Relaxed structures: Bi4AsTe4Cl

Biaxial strain was applied to Bi4AsTe4Cl in the (100) plane. Positive strain is tensile. Indices refer to the conventional cell of the ordered crystal (C2/m). On the hexagonal axes of the simpler crystal in which Cl and As aren't told apart, (100) is of the type {0001}. The atoms and the rest of the lattice relaxed, so that the only stress is the imposed one.

Bi4AsTe4Cl (C2/m), relaxed in PBE+D3(BJ) (GPAW):
{"group": "C2/m", "cell": {"a": 19.702, "b": 4.292, "c": 7.455, "beta": 96.85}, "sites": [["As", "2a", 0, 0, 0], ["Bi", "4i", 0.0907, 0.5, 0.1863], ["Bi", "4i", 0.0948, 0, 0.7115], ["Cl", "2d", 0, 0.5, 0.5], ["Te", "4i", 0.183, 0, 0.3955], ["Te", "4i", 0.1844, 0.5, 0.8938]]}

Bi4AsTe4Cl (C2/m), -1% biaxial strain in the (100) plane, relaxed in PBE+D3(BJ) (GPAW):
{"group": "C2/m", "cell": {"a": 19.925, "b": 4.249, "c": 7.38, "beta": 96.68}, "sites": [["As", "2a", 0, 0, 0], ["Bi", "4i", 0.0904, 0.5, 0.1868], ["Bi", "4i", 0.095, 0, 0.7106], ["Cl", "2d", 0, 0.5, 0.5], ["Te", "4i", 0.1832, 0, 0.3946], ["Te", "4i", 0.1841, 0.5, 0.8943]]}

Bi4AsTe4Cl (C2/m), -2% biaxial strain in the (100) plane, relaxed in PBE+D3(BJ) (GPAW):
{"group": "C2/m", "cell": {"a": 20.143, "b": 4.206, "c": 7.306, "beta": 96.53}, "sites": [["As", "2a", 0, 0, 0], ["Bi", "4i", 0.0902, 0.5, 0.1873], ["Bi", "4i", 0.0951, 0, 0.7098], ["Cl", "2d", 0, 0.5, 0.5], ["Te", "4i", 0.1836, 0, 0.3938], ["Te", "4i", 0.1838, 0.5, 0.8949]]}

Bi4AsTe4Cl (C2/m), -3% biaxial strain in the (100) plane, relaxed in PBE+D3(BJ) (GPAW):
{"group": "C2/m", "cell": {"a": 20.362, "b": 4.163, "c": 7.231, "beta": 96.37}, "sites": [["As", "2a", 0, 0, 0], ["Bi", "4i", 0.0899, 0.5, 0.1876], ["Bi", "4i", 0.0953, 0, 0.7086], ["Cl", "2d", 0, 0.5, 0.5], ["Te", "4i", 0.1835, 0.5, 0.8953], ["Te", "4i", 0.1838, 0, 0.3927]]}

Bi4AsTe4Cl (C2/m), -3% biaxial strain in the (100) plane, other dimensions held, relaxed in PBE+D3(BJ) (GPAW):
{"group": "C2/m", "cell": {"a": 19.696, "b": 4.163, "c": 7.231, "beta": 96.64}, "sites": [["As", "2a", 0, 0, 0], ["Bi", "4i", 0.0912, 0.5, 0.1883], ["Bi", "4i", 0.0954, 0, 0.709], ["Cl", "2d", 0, 0.5, 0.5], ["Te", "4i", 0.1866, 0.5, 0.8952], ["Te", "4i", 0.1866, 0, 0.3954]]}
